Relaxed structures: CrCo2Al

In CrCo2Al, a fraction x of the Cr atoms was replaced by V. Every composition used one cell of 12 atoms with 3 of these sites, and the atoms and the lattice relaxed.

CrCo2Al (I4/mmm), spin-polarized, relaxed in r2SCAN:
{"group": "I4/mmm", "cell": {"a": 4.007, "c": 5.661}, "sites": [["Al", "2b", 0, 0, 0.5], ["Co", "4d", 0, 0.5, 0.25], ["Cr", "2a", 0, 0, 0]]}

CrCo2Al (I4/mmm), spin-polarized, relaxed in PBEsol:
{"group": "I4/mmm", "cell": {"a": 3.988, "c": 5.637}, "sites": [["Al", "2b", 0, 0, 0.5], ["Co", "4d", 0, 0.5, 0.25], ["Cr", "2a", 0, 0, 0]]}

CrCo2Al (I4/mmm), spin-polarized, relaxed in r2SCAN+rVV10:
{"group": "I4/mmm", "cell": {"a": 3.998, "c": 5.648}, "sites": [["Al", "2b", 0, 0, 0.5], ["Co", "4d", 0, 0.5, 0.25], ["Cr", "2a", 0, 0, 0]]}

CrCo2Al (started in I4/mmm), spin-polarized, relaxed in HSE06:
{"group": "Immm", "cell": {"a": 4.02, "b": 4.021, "c": 5.679}, "sites": [["Al", "2c", 0, 0, 0.5], ["Co", "4j", 0, 0.5, 0.2501], ["Cr", "2a", 0, 0, 0]]}

VCr2Co6Al3 (Immm), spin-polarized, relaxed in PBEsol:
{"group": "Immm", "cell": {"a": 3.994, "b": 5.671, "c": 11.984}, "sites": [["Al", "2d", 0, 0.5, 0], ["Al", "4j", 0, 0.5, 0.33], ["Co", "4h", 0, 0.2546, 0.5], ["Co", "8l", 0, 0.2474, 0.1647], ["Cr", "4i", 0, 0, 0.3336], ["V", "2a", 0, 0, 0]]}

VCr2Co6Al3 (Immm), spin-polarized, relaxed in r2SCAN+rVV10:
{"group": "Immm", "cell": {"a": 4.007, "b": 5.687, "c": 12.024}, "sites": [["Al", "2d", 0, 0.5, 0], ["Al", "4j", 0, 0.5, 0.3291], ["Co", "4h", 0, 0.256, 0.5], ["Co", "8l", 0, 0.2468, 0.1644], ["Cr", "4i", 0, 0, 0.3337], ["V", "2a", 0, 0, 0]]}

V2CrCo6Al3 (Immm), spin-polarized, relaxed in PBEsol:
{"group": "Immm", "cell": {"a": 4.008, "b": 5.683, "c": 12.02}, "sites": [["Al", "2d", 0, 0.5, 0], ["Al", "4j", 0, 0.5, 0.3368], ["Co", "4h", 0, 0.2441, 0.5], ["Co", "8l", 0, 0.2523, 0.169], ["Cr", "2a", 0, 0, 0], ["V", "4i", 0, 0, 0.333]]}

V2CrCo6Al3 (Immm), spin-polarized, relaxed in r2SCAN+rVV10:
{"group": "Immm", "cell": {"a": 4.021, "b": 5.709, "c": 12.059}, "sites": [["Al", "2d", 0, 0.5, 0], ["Al", "4j", 0, 0.5, 0.3376], ["Co", "4h", 0, 0.2422, 0.5], ["Co", "8l", 0, 0.2534, 0.1695], ["Cr", "2a", 0, 0, 0], ["V", "4i", 0, 0, 0.3329]]}

VCo2Al (Fm-3m), spin-polarized, relaxed in r2SCAN+rVV10:
{"group": "Fm-3m", "cell": {"a": 5.706}, "sites": [["Al", "4b", 0, 0, 0.5], ["Co", "8c", 0.25, 0.25, 0.25], ["V", "4a", 0, 0, 0]]}
